Relaxed structures: RbLiAg2Br4

One point defect at a time was put into RbLiAg2Br4: Br vacancy; Ag-on-Rb antisite; Ag vacancy. The perfect cell has 32 atoms. Its lattice was held, and the atoms relaxed.

A neutral Br vacancy in RbLiAg2Br4 (I222), 32-atom cell, relaxed in r2SCAN:
31
Lattice="7.166 -7.7653 0 7.166 7.7653 0 -7.166 0 8.5537" pbc="T T T"
Li 3.689 3.862 0.006
Rb 7.3 0.071 0.063
Br 5.149 -5.324 1.336
Ag 7.026 -3.574 1.307
Br 9.338 -2.443 1.387
Br 2.118 -2.283 1.418
Br 5.083 2.334 1.487
Ag 7.206 3.882 1.495
Ag 3.568 0.065 2.606
Br 5.822 -1.509 2.815
Ag 10.727 -0.066 2.845
Br 5.662 6.213 2.833
Br 8.74 1.555 2.93
Rb 3.527 3.849 4.237
Rb 3.705 -3.803 4.261
Li 7.166 0.032 4.272
Li -0.694 -0.884 5.068
Ag 3.368 0.261 5.347
Br -1.43 1.431 5.635
Br 5.702 1.545 5.675
Br 1.524 6.304 5.654
Br 1.544 -1.604 5.803
Ag -3.729 0.258 5.757
Ag -0.013 -4.014 6.962
Br -2.007 -2.305 7.048
Br 5.129 -2.431 7.138
Br 2.156 2.439 7.13
Ag 0.06 3.9 7.146
Br 2.15 -5.437 7.282
Li -3.541 -3.788 8.541
Rb 7.107 -0.019 8.523

A neutral Br vacancy in RbLiAg2Br4 (I222), 32-atom cell, relaxed in PBEsol:
31
Lattice="7.0161 -7.6853 0 7.0161 7.6853 0 -7.0161 0 8.5291" pbc="T T T"
Li 3.512 -3.707 0.015
Li 3.648 3.781 0.001
Rb 7.15 0.081 0.055
Br 5.034 -5.256 1.323
Ag 6.866 -3.524 1.284
Br 9.153 -2.425 1.356
Br 2.049 -2.195 1.494
Ag 7.017 3.848 1.503
Br 4.935 2.249 1.558
Ag 3.55 -0.002 2.579
Br 5.751 -1.529 2.835
Br 5.52 6.131 2.804
Ag 10.419 -0.16 2.851
Br 8.564 1.558 2.867
Rb 3.636 -3.777 4.244
Rb 3.412 3.806 4.222
Li 7.051 0.058 4.252
Li -0.711 -0.864 5.038
Ag 3.371 0.212 5.34
Br 5.572 1.541 5.642
Ag -3.645 0.273 5.69
Br -1.396 1.439 5.656
Br 1.506 6.251 5.664
Br 1.548 -1.538 5.763
Ag -0.032 -3.967 6.984
Br -1.952 -2.277 7.009
Br 5.031 -2.403 7.099
Br 2.126 2.421 7.091
Br 2.094 -5.359 7.188
Ag 0.073 3.864 7.194
Rb 6.95 -0.001 8.491

A neutral Ag-on-Rb antisite in RbLiAg2Br4 (I222), 32-atom cell, relaxed in r2SCAN:
{"group": "F222", "cell": {"a": 14.332, "b": 15.531, "c": 17.107}, "sites": [["Ag", "4a", 0, 0, 0], ["Ag", "16k", 0.0168, 0.226, 0.0832], ["Ag", "16k", 0.2494, 0.0007, 0.3371], ["Br", "16k", 0.1038, 0.0932, 0.1767], ["Br", "16k", 0.1084, 0.1, 0.6634], ["Br", "16k", 0.1322, 0.133, 0.939], ["Br", "16k", 0.1442, 0.156, 0.4164], ["Li", "8g", 0, 0, 0.2596], ["Li", "8h", 0.25, 0.25, 0.0032], ["Rb", "4b", 0, 0, 0.5], ["Rb", "4c", 0.25, 0.25, 0.25], ["Rb", "4d", 0.25, 0.25, 0.75]]}

A neutral Ag-on-Rb antisite in RbLiAg2Br4 (I222), 32-atom cell, relaxed in PBEsol:
{"group": "F222", "cell": {"a": 14.032, "b": 15.371, "c": 17.058}, "sites": [["Ag", "4a", 0, 0, 0], ["Ag", "16k", 0.0279, 0.2141, 0.0796], ["Ag", "16k", 0.2476, 0.0028, 0.3356], ["Br", "16k", 0.1046, 0.0929, 0.1819], ["Br", "16k", 0.1102, 0.101, 0.6589], ["Br", "16k", 0.1293, 0.1278, 0.9404], ["Br", "16k", 0.1432, 0.157, 0.415], ["Li", "8g", 0, 0, 0.2661], ["Li", "8h", 0.25, 0.25, 0.0033], ["Rb", "4b", 0, 0, 0.5], ["Rb", "4c", 0.25, 0.25, 0.25], ["Rb", "4d", 0.25, 0.25, 0.75]]}

A neutral Ag vacancy in RbLiAg2Br4 (I222), 32-atom cell, relaxed in r2SCAN:
31
Lattice="7.166 -7.7653 0 7.166 7.7653 0 -7.166 0 8.5537" pbc="T T T"
Rb 7.069 -0.082 0.022
Rb 0.097 0.082 0.022
Li 10.699 -3.696 0.083
Li 10.799 3.696 0.083
Br 2.11 -2.457 1.397
Br 5.056 2.457 1.397
Br 4.978 -5.631 1.515
Br 9.354 -2.134 1.515
Ag 7.166 3.883 1.572
Ag 10.749 0 2.381
Br 8.597 1.549 2.828
Br 5.735 6.216 2.828
Br 5.631 -1.45 2.903
Ag 3.583 0 2.868
Br 1.535 1.45 2.903
Rb 3.661 -3.91 4.267
Li 0.03 -0.038 4.252
Li 7.136 0.038 4.252
Rb 3.505 3.91 4.267
Ag -3.583 0 5.567
Br 1.52 -1.509 5.705
Br -1.493 1.416 5.667
Br 5.646 1.509 5.705
Br 1.493 6.349 5.667
Ag 3.583 0 5.778
Ag 0 -3.883 7.007
Br 2.131 -5.253 7.168
Br -2.131 -2.512 7.168
Br 5.141 -2.349 7.168
Br 2.025 2.349 7.168
Ag 0 3.883 7.19

A neutral Ag vacancy in RbLiAg2Br4 (I222), 32-atom cell, relaxed in PBEsol:
31
Lattice="7.0161 -7.6853 0 7.0161 7.6853 0 -7.0161 0 8.5291" pbc="T T T"
Rb 6.914 -0.076 0.01
Rb 0.102 0.076 0.01
Li 10.467 -3.621 0.109
Li 10.582 3.621 0.109
Br 2.076 -2.431 1.414
Br 4.941 2.431 1.414
Br 4.895 -5.598 1.574
Br 9.137 -2.087 1.574
Ag 7.016 3.843 1.556
Ag 10.524 0 2.444
Br 8.41 1.556 2.772
Br 5.623 6.129 2.772
Br 5.514 -1.445 2.863
Ag 3.508 0 2.863
Br 1.502 1.445 2.863
Li 0.038 -0.057 4.216
Li 6.979 0.057 4.216
Rb 3.579 -3.865 4.263
Rb 3.438 3.865 4.263
Ag -3.508 0 5.489
Br -1.462 1.394 5.636
Br 1.462 6.291 5.636
Br 1.49 -1.496 5.71
Ag 3.508 0 5.728
Br 5.526 1.496 5.71
Ag 0 -3.843 6.996
Br 2.092 -5.187 7.15
Br -2.092 -2.499 7.15
Br 5.039 -2.321 7.13
Br 1.977 2.321 7.13
Ag 0 3.843 7.202
